Computed properties of InGa3B2P6 (P-4m2)

InGa3B2P6 was modelled from InGa3Al2P6 (P-4m2; itself made from GaAlP2 by substitution) by replacing Al by B.

VASP relaxed the cell in PBEsol, with PBE PAW potentials (B, P, Ga_d, In_d), a 520 eV cutoff, Gaussian smearing of 0.1 eV. That geometry also served for MS2 (GPAW). A copy was also relaxed with the machine-learned potential PET-OMAD-S.

Computing times, on virtual CPUs of a shared server
Method | k-points | One run
PBEsol (VASP) | 8×8×2 | not given
MS2 (GPAW) | 8×8×2 | 4.4 min on 6 CPUs
PET-OMAD-S | n/a | under 1 s on 1 CPU
One run is the wall time to compute the 12-atom cell from scratch, at fixed geometry with those k-points, plus any analysis of its bands, orbitals and charges, which differs between methods.

The formation energy's elemental references include orthorhombic P.

The crystal is tetragonal (P-4m2). Its primitive cell in extended XYZ format, in Å:
12
Lattice="0 -2.5645 -2.5645 0 -2.5645 2.5645 -16.1438 0 0" pbc="T T T"
B -13.653 -2.564 0
B -2.491 -2.564 0
P -12.602 -1.282 -1.282
P -14.704 -1.282 1.282
P -1.44 -1.282 -1.282
P -3.541 -1.282 1.282
P -6.394 -1.282 -1.282
P -9.75 -1.282 1.282
Ga -11.154 0 0
Ga 0 0 0
Ga -4.989 0 0
In -8.072 -2.564 0

In has 4 P at 2.47 Å; Ga has 4 P at 2.29 to 2.32 Å; B has 4 P at 2.10 Å.

Property | Method and value
Band gap (eV) | PBEsol gives 0.32, MS2 gives 0.82
Formation energy (eV/atom) | PBEsol gives −0.150, PET-OMAD-S gives −0.167
Volume per atom (Å³) | PBEsol gives 17.70, PET-OMAD-S gives 17.62
Bulk modulus (GPa) | PET-OMAD-S gives 98
Harmonic-mean electron mass (m_e) | PBEsol gives 0.266
Harmonic-mean hole mass (m_e) | PBEsol gives 0.24

In PBEsol the gap is nearly direct; the valence edge is mainly P p; the conduction edge is mainly B p and P s.

At 0 K, PET-OMAD-S finds no imaginary vibration in a supercell of 48 atoms.